Crystal record: SrLuO4 (Cm)

SrLuO4 was modelled from SrLaO4 (Cm) by replacing La by Lu.

How was it computed?
The geometry is from PBEsol (our DFT code, 420 eV cutoff) under symmetry constraints. Values from the hybrid HSE06 (our DFT code), the machine-learned potential MACE-MPA-0 and r2SCAN (our DFT code) follow a separate relaxation.

Computing times, on virtual CPUs of a shared AMD EPYC server
Method | k-points | One run
PBEsol (our DFT code) | 10×10×5 | 62 s on 1 CPU
r2SCAN (our DFT code) | 10×10×5 | 62 s on 1 CPU
TM (VASP) | 10×10×5 | not given
HSE06 (our DFT code) | 8×8×4 | 2.1 min on 2 CPUs
MACE-MPA-0 | n/a | under 1 s on 1 CPU
One run is the wall time to compute the 6-atom cell from scratch, at fixed geometry with those k-points, plus any analysis of its bands, orbitals and charges, which differs between methods.

HSE06 tends to make a metal's bands too wide and its moments too large, so a GGA is often nearer to measurement. The density of states is a broadened average over interpolated bands, and can be 20% or more from the value at the Fermi level itself. A review of the runs doubts the highest phonon at Γ, density of states and band gap from PBEsol (our DFT code), r2SCAN (our DFT code), TM (VASP) and HSE06 (our DFT code), as a missing or small moment may come from starting with too little spin, or none.

Where are the atoms?
The crystal is monoclinic (Cm). Its primitive cell in extended XYZ format, in Å:
6
Lattice="0.3553 -1.8679 3.3531 0.3553 1.8679 3.3531 -6.666 0 0.0774" pbc="T T T"
O -2.605 0 0.351
O -0.5 0 2.326
O -4.457 0 4.082
O -3.797 0 5.273
Sr -6.625 0 0.135
Lu -2.58 0 2.564

What does the calculation predict?
Property | PBEsol | HSE06 | MACE-MPA-0 | r2SCAN
Formation energy (eV/atom) | −2.367 | −2.226 | −2.538 | −2.479
Volume per atom (Å³) | 13.93 | 14.77 | 14.66 | 14.15
Bulk modulus (GPa) | 91 | n/a | 71 | 92
Density of states at E_F (states/eV per atom) | 1.00 | 0.32 | n/a | 1.11
Shear modulus (GPa) | 26 | n/a | 27 | 19
Debye temperature from elasticity (K) | 277 | n/a | 285 | 238
Highest phonon at Γ (cm⁻¹) | 1022 | 1224 | 857 | 1026

It has no band gap in PBEsol, and the states at the Fermi level are mainly O p. It has none in HSE06 either.

What is known of its stability?
At 0 K, PBEsol finds no imaginary vibration at the zone centre, though HSE06 finds it unstable, with imaginary vibration at the zone centre (down to 170i cm⁻¹).